Relaxed structures: Ti2Pt3Ni3

In Ti2Pt3Ni3, a fraction x of the Ti atoms was replaced by Hf. Every composition used one cell of 16 atoms with 4 of these sites, and the atoms and the lattice relaxed.

HfTi3Pt6Ni6 (Fmm2), relaxed in PBEsol (VASP):
{"group": "Fmm2", "cell": {"a": 7.473, "b": 7.61, "c": 15.047}, "sites": [["Hf", "4a", 0, 0, 0.8793], ["Ni", "8c", 0, 0.2443, 0.5017], ["Ni", "8c", 0, 0.249, 0.2479], ["Ni", "8d", 0.244, 0, 0.5019], ["Pt", "8b", 0.25, 0.25, 0.1204], ["Pt", "8b", 0.25, 0.25, 0.3796], ["Pt", "8d", 0.2455, 0, 0.2484], ["Ti", "4a", 0, 0, 0.1194], ["Ti", "4a", 0, 0, 0.3789], ["Ti", "4a", 0, 0, 0.6224]]}

HfTiPt3Ni3 (Fmmm), relaxed in PBEsol (VASP):
{"group": "Fmmm", "cell": {"a": 7.541, "b": 7.663, "c": 15.109}, "sites": [["Hf", "8i", 0, 0, 0.3726], ["Ni", "8c", 0, 0.25, 0.25], ["Ni", "8d", 0.25, 0, 0.25], ["Ni", "8h", 0, 0.247, 0], ["Pt", "8g", 0.2411, 0, 0], ["Pt", "16j", 0.25, 0.25, 0.1296], ["Ti", "8i", 0, 0, 0.1305]]}

Hf3TiPt6Ni6 (Fmm2), relaxed in PBEsol (VASP):
{"group": "Fmm2", "cell": {"a": 7.613, "b": 7.707, "c": 15.164}, "sites": [["Hf", "4a", 0, 0, 0.1231], ["Hf", "4a", 0, 0, 0.3792], ["Hf", "4a", 0, 0, 0.6193], ["Ni", "8c", 0, 0.2441, 0.9982], ["Ni", "8c", 0, 0.248, 0.7519], ["Ni", "8d", 0.2437, 0, 0.9981], ["Pt", "8b", 0.25, 0.25, 0.1203], ["Pt", "8b", 0.25, 0.25, 0.3796], ["Pt", "8d", 0.2455, 0, 0.7515], ["Ti", "4a", 0, 0, 0.8792]]}

Hf2Pt3Ni3 (Pmmm), relaxed in r2SCAN (VASP):
{"group": "Pmmm", "cell": {"a": 3.851, "b": 3.894, "c": 7.676}, "sites": [["Hf", "2q", 0, 0, 0.2421], ["Ni", "1b", 0.5, 0, 0], ["Ni", "1e", 0, 0.5, 0], ["Ni", "1g", 0, 0.5, 0.5], ["Pt", "1d", 0.5, 0, 0.5], ["Pt", "2t", 0.5, 0.5, 0.2406]]}

Hf2Pt3Ni3 (Pmmm), relaxed in PBEsol (VASP):
{"group": "Pmmm", "cell": {"a": 3.84, "b": 3.871, "c": 7.619}, "sites": [["Hf", "2q", 0, 0, 0.2421], ["Ni", "1b", 0.5, 0, 0], ["Ni", "1e", 0, 0.5, 0], ["Ni", "1g", 0, 0.5, 0.5], ["Pt", "1d", 0.5, 0, 0.5], ["Pt", "2t", 0.5, 0.5, 0.2408]]}
